Relaxed structures: PbSnO3

In PbSnO3, every Pb atom was replaced by Mg, Ca or Sr. Each began in the structure of PbSnO3, and the atoms and the lattice relaxed within its symmetry.

CaSnO3 (Pm-3m), held on the lattice of PbSnO3, relaxed in PBE (VASP):
{"group": "Pm-3m", "cell": {"a": 4.126}, "sites": [["Ca", "1b", 0.5, 0.5, 0.5], ["O", "3d", 0, 0, 0.5], ["Sn", "1a", 0, 0, 0]]}
